Relaxed structures: Sb8Se9

Biaxial strain was applied to Sb8Se9 in the (0001) plane. Positive strain is tensile. The atoms and the rest of the lattice relaxed, so that the only stress is the imposed one.

Sb8Se9 (R-3m), relaxed in rev-vdW-DF2 (VASP):
{"group": "R-3m", "cell": {"a": 4.102, "c": 96.415}, "sites": [["Sb", "6c", 0, 0, 0.089], ["Sb", "6c", 0, 0, 0.1474], ["Sb", "6c", 0, 0, 0.3248], ["Sb", "6c", 0, 0, 0.3838], ["Se", "3b", 0, 0, 0.5], ["Se", "6c", 0, 0, 0.0342], ["Se", "6c", 0, 0, 0.202], ["Se", "6c", 0, 0, 0.2638], ["Se", "6c", 0, 0, 0.4383]]}

Sb8Se9 (R-3m), -1% biaxial strain in the (0001) plane, relaxed in r2SCAN+D3(BJ) (VASP):
{"group": "R-3m", "cell": {"a": 4.017, "c": 100.007}, "sites": [["Sb", "6c", 0, 0, 0.0889], ["Sb", "6c", 0, 0, 0.148], ["Sb", "6c", 0, 0, 0.3251], ["Sb", "6c", 0, 0, 0.3849], ["Se", "3b", 0, 0, 0.5], ["Se", "6c", 0, 0, 0.036], ["Se", "6c", 0, 0, 0.2008], ["Se", "6c", 0, 0, 0.2632], ["Se", "6c", 0, 0, 0.4376]]}

Sb8Se9 (R-3m), -1% biaxial strain in the (0001) plane, relaxed in rev-vdW-DF2 (VASP):
{"group": "R-3m", "cell": {"a": 4.061, "c": 97.588}, "sites": [["Sb", "6c", 0, 0, 0.089], ["Sb", "6c", 0, 0, 0.1475], ["Sb", "6c", 0, 0, 0.3248], ["Sb", "6c", 0, 0, 0.3839], ["Se", "3b", 0, 0, 0.5], ["Se", "6c", 0, 0, 0.0344], ["Se", "6c", 0, 0, 0.202], ["Se", "6c", 0, 0, 0.2637], ["Se", "6c", 0, 0, 0.4383]]}

Sb8Se9 (R-3m), +1% biaxial strain in the (0001) plane, relaxed in r2SCAN+D3(BJ) (VASP):
{"group": "R-3m", "cell": {"a": 4.098, "c": 97.296}, "sites": [["Sb", "6c", 0, 0, 0.0886], ["Sb", "6c", 0, 0, 0.1478], ["Sb", "6c", 0, 0, 0.3251], ["Sb", "6c", 0, 0, 0.3843], ["Se", "3b", 0, 0, 0.5], ["Se", "6c", 0, 0, 0.0353], ["Se", "6c", 0, 0, 0.2011], ["Se", "6c", 0, 0, 0.2638], ["Se", "6c", 0, 0, 0.4373]]}

Sb8Se9 (R-3m), +1% biaxial strain in the (0001) plane, relaxed in rev-vdW-DF2 (VASP):
{"group": "R-3m", "cell": {"a": 4.143, "c": 95.284}, "sites": [["Sb", "6c", 0, 0, 0.089], ["Sb", "6c", 0, 0, 0.1473], ["Sb", "6c", 0, 0, 0.3248], ["Sb", "6c", 0, 0, 0.3837], ["Se", "3b", 0, 0, 0.5], ["Se", "6c", 0, 0, 0.0341], ["Se", "6c", 0, 0, 0.2021], ["Se", "6c", 0, 0, 0.2639], ["Se", "6c", 0, 0, 0.4383]]}

Sb8Se9 (R-3m), +2% biaxial strain in the (0001) plane, relaxed in r2SCAN+D3(BJ) (VASP):
{"group": "R-3m", "cell": {"a": 4.139, "c": 96.058}, "sites": [["Sb", "6c", 0, 0, 0.0885], ["Sb", "6c", 0, 0, 0.1477], ["Sb", "6c", 0, 0, 0.3251], ["Sb", "6c", 0, 0, 0.384], ["Se", "3b", 0, 0, 0.5], ["Se", "6c", 0, 0, 0.035], ["Se", "6c", 0, 0, 0.2012], ["Se", "6c", 0, 0, 0.264], ["Se", "6c", 0, 0, 0.4372]]}

Sb8Se9 (R-3m), +2% biaxial strain in the (0001) plane, relaxed in rev-vdW-DF2 (VASP):
{"group": "R-3m", "cell": {"a": 4.184, "c": 94.165}, "sites": [["Sb", "6c", 0, 0, 0.089], ["Sb", "6c", 0, 0, 0.1473], ["Sb", "6c", 0, 0, 0.3248], ["Sb", "6c", 0, 0, 0.3837], ["Se", "3b", 0, 0, 0.5], ["Se", "6c", 0, 0, 0.0341], ["Se", "6c", 0, 0, 0.2021], ["Se", "6c", 0, 0, 0.2639], ["Se", "6c", 0, 0, 0.4383]]}

Sb8Se9 (R-3m), +2% biaxial strain in the (0001) plane, other dimensions held, relaxed in r2SCAN+D3(BJ) (VASP):
{"group": "R-3m", "cell": {"a": 4.139, "c": 98.654}, "sites": [["Sb", "6c", 0, 0, 0.088], ["Sb", "6c", 0, 0, 0.1481], ["Sb", "6c", 0, 0, 0.3253], ["Sb", "6c", 0, 0, 0.3842], ["Se", "3b", 0, 0, 0.5], ["Se", "6c", 0, 0, 0.0355], ["Se", "6c", 0, 0, 0.2005], ["Se", "6c", 0, 0, 0.2641], ["Se", "6c", 0, 0, 0.4363]]}

Sb8Se9 (R-3m), +2% biaxial strain in the (0001) plane, other dimensions held, relaxed in rev-vdW-DF2 (VASP):
{"group": "R-3m", "cell": {"a": 4.184, "c": 96.418}, "sites": [["Sb", "6c", 0, 0, 0.0885], ["Sb", "6c", 0, 0, 0.1476], ["Sb", "6c", 0, 0, 0.3249], ["Sb", "6c", 0, 0, 0.3837], ["Se", "3b", 0, 0, 0.5], ["Se", "6c", 0, 0, 0.0344], ["Se", "6c", 0, 0, 0.2015], ["Se", "6c", 0, 0, 0.2641], ["Se", "6c", 0, 0, 0.4374]]}
